Computed properties of Au4InSn2Sb (I4/mmm)

The starting structure is a calculated one from the Alexandria database (agm004820332).

Method
The geometry is from r2SCAN (our DFT code, 500 eV cutoff) under symmetry constraints. Values from the hybrid HSE06 (our DFT code), PBEsol (our DFT code) and the machine-learned potential PET-OMat-S follow a separate relaxation.

Computing times, on virtual CPUs of a shared AMD EPYC server
Method | k-points | One run
r2SCAN (our DFT code) | 9×9×9 | 1.8 min on 1 CPU
r2SCAN (VASP) | 9×9×9 | not given
PBEsol (our DFT code) | 9×9×9 | 55 s on 1 CPU
r2SCAN+rVV10 (our DFT code) | 9×9×9 | 53 s on 1 CPU
HSE06 (our DFT code) | 7×7×7 | 71 s on 12 CPUs
PET-OMat-S | n/a | under 1 s on 1 CPU
One run is the wall time to compute the 8-atom cell from scratch, at fixed geometry with those k-points, plus any analysis of its bands, orbitals and charges, which differs between methods.

A machine-learned potential finds that this structure, once disturbed, distorts and gains at least 37 meV per atom. HSE06 tends to make a metal's bands too wide and its moments too large, so a GGA is often nearer to measurement. The density of states is a broadened average over interpolated bands, and can be 20% or more from the value at the Fermi level itself.

Properties
Formation energy (eV/atom): r2SCAN gives −0.104, HSE06 gives −0.055, PBEsol gives −0.119, PET-OMat-S gives −0.125
Volume per atom (Å³): r2SCAN gives 23.01, HSE06 gives 23.10, PBEsol gives 22.46, PET-OMat-S gives 23.86
Density of states at E_F (states/eV per atom): r2SCAN gives 0.41, HSE06 gives 0.40, PBEsol gives 0.42
Highest phonon at Γ (cm⁻¹): PBEsol gives 144, PET-OMat-S gives 113

It has no band gap in r2SCAN. It has none in HSE06 either. VdW-DF2 in the program VASP disagrees on the volume per atom, giving 27.49 Å³.

Stability
At 0 K, PBEsol finds almost no stiffness against one strain.

Structure
data_Au4InSn2Sb
_symmetry_space_group_name_H-M 'I4/mmm'
_symmetry_Int_Tables_number 139
_cell_length_a 5.696
_cell_length_b 5.696
_cell_length_c 11.346
_cell_angle_alpha 90
_cell_angle_beta 90
_cell_angle_gamma 90
loop_
_atom_site_label
_atom_site_fract_x
_atom_site_fract_y
_atom_site_fract_z
In1 0 0 0
Sn1 0 0.5 0.25
Sb1 0 0 0.5
Au1 0 0.5 0
Au2 0 0 0.2459